Relaxed structures: BiS2

Films of BiS2 with (001) faces were cut to different thicknesses. Each has the bulk's composition, and bare surfaces. The in-plane lattice was held at the bulk's, and all atoms relaxed.

BiS2 (C2/m), relaxed in PW91 (SIESTA):
{"group": "C2/m", "cell": {"a": 16.039, "b": 4.111, "c": 11.787, "beta": 127.61}, "sites": [["Bi", "4i", 0.1062, 0.5, 0.8915], ["Bi", "4i", 0.202, 0.5, 0.6028], ["S", "4i", 0.0368, 0, 0.4498], ["S", "4i", 0.0791, 0, 0.039], ["S", "4i", 0.155, 0.5, 0.3414], ["S", "4i", 0.2086, 0, 0.8457]]}

The (001) surface of BiS2 (C2/m), 4.4 Å film, relaxed in PBEsol (GPAW):
6
Lattice="3.9911 0 0 -1.9956 7.8748 0 0 0 15.6826" pbc="T T F"
S 0 2.815 6.311
S 0 7.615 7.098
Bi 1.996 4.536 7.31
Bi 0 1.339 8.373
S 0 6.135 8.585
S 1.996 3.06 9.371

The (001) surface of BiS2 (C2/m), 4.4 Å film, relaxed in PW91 (SIESTA):
6
Lattice="4.1107 0 0 -2.0553 8.0192 0 0 0 15.6826" pbc="T T F"
S 0 2.916 6.263
S 0 7.746 7.075
Bi 2.055 4.623 7.334
Bi 0 1.36 8.348
S 0 6.257 8.608
S 2.055 3.067 9.42

The (001) surface of BiS2 (C2/m), 13.2 Å film, relaxed in PW91 (SIESTA):
18
Lattice="4.1107 0 0 -2.0553 8.0192 0 0 0 24.5022" pbc="T T F"
S 0 2.343 5.947
Bi 2.055 4.16 6.658
S 0 7.552 6.972
S 0 5.71 8.018
Bi 0 1.074 8.29
S 2.055 3.011 8.996
S 2.055 6.881 10.771
Bi 0 4.97 11.302
S 2.055 1.529 11.794
S 2.055 3.436 12.708
Bi 2.055 8.015 13.2
S 0 6.103 13.731
S 2.055 1.954 15.506
Bi 0 3.891 16.212
S 2.055 7.274 16.485
S 2.055 5.433 17.53
Bi 2.055 0.805 17.844
S 0 2.622 18.556

The (001) surface of BiS2 (C2/m), 22.0 Å film, relaxed in PW91 (SIESTA):
30
Lattice="4.1107 0 0 -2.0553 8.0192 0 0 0 33.3217" pbc="T T F"
S 0 2.249 5.7
Bi 2.055 4.068 6.406
S 0 7.464 6.728
S 0 5.617 7.764
Bi 0 0.985 8.047
S 2.055 2.924 8.748
S 2.055 6.782 10.507
Bi 0 4.886 11.039
S 2.055 1.436 11.543
S 2.055 3.34 12.469
Bi 2.055 7.917 12.951
S 0 6.01 13.467
S 2.055 1.525 15.221
Bi 0 3.499 15.646
S 2.055 6.971 16.298
S 2.055 4.995 17.024
Bi 2.055 0.448 17.676
S 0 2.422 18.1
S 0 5.956 19.855
Bi 2.055 4.049 20.371
S 0 0.607 20.853
S 0 2.511 21.778
Bi 0 7.08 22.282
S 2.055 5.184 22.815
S 0 1.022 24.574
Bi 2.055 2.962 25.275
S 0 6.349 25.558
S 0 4.503 26.593
Bi 2.055 7.899 26.916
S 2.055 1.698 27.622
